Relaxed structures: TaNbS5

In TaNbS5, every Nb atom was replaced by V or Sb. Each began in the structure of TaNbS5, and the atoms and the lattice relaxed within its symmetry.

TaVS5 (Amm2), held on the lattice of TaNbS5, spin-polarized, relaxed in PBEsol (VASP):
{"group": "Amm2", "cell": {"a": 4.726, "b": 4.858, "c": 14.522}, "sites": [["S", "2a", 0, 0, 0.3267], ["S", "2a", 0, 0, 0.6789], ["S", "2a", 0, 0, 0.9971], ["S", "2b", 0.5, 0, 0.1587], ["S", "2b", 0.5, 0, 0.8405], ["Ta", "2a", 0, 0, 0.1552], ["V", "2a", 0, 0, 0.8428]]}
